Relaxed structures: CsRbSnI6

The Rb and Cs atoms of CsRbSnI6 were arranged in different patterns on the sites that they share. All patterns used one cell of 18 atoms with 4 of these sites, and the atoms and the lattice relaxed.

CsRbSnI6 (I-4m2), relaxed in PBEsol (VASP):
{"group": "I-4m2", "cell": {"a": 8.163, "c": 11.428}, "sites": [["Cs", "2c", 0, 0.5, 0.25], ["I", "4e", 0, 0, 0.2511], ["I", "8g", 0.2487, 0.2487, 0], ["Rb", "2d", 0, 0.5, 0.75], ["Sn", "2a", 0, 0, 0]]}
